Relaxed structures: Cr2OSeBr2

In Cr2OSeBr2, every Br atom was replaced by Cl or I. Each began in the structure of Cr2OSeBr2, and the atoms and the lattice relaxed within its symmetry.

Cr2OSeCl2 (Pmm2), held on the lattice of Cr2OSeBr2, spin-polarized, relaxed in rev-vdW-DF2 (VASP):
{"group": "Pmm2", "cell": {"a": 3.369, "b": 4.815, "c": 7.616}, "sites": [["Cl", "1a", 0, 0, 0.6861], ["Cl", "1d", 0.5, 0.5, 0.336], ["Cr", "1b", 0, 0.5, 0.1204], ["Cr", "1c", 0.5, 0, 0.9137], ["O", "1a", 0, 0, 0.0598], ["Se", "1d", 0.5, 0.5, 0.8839]]}
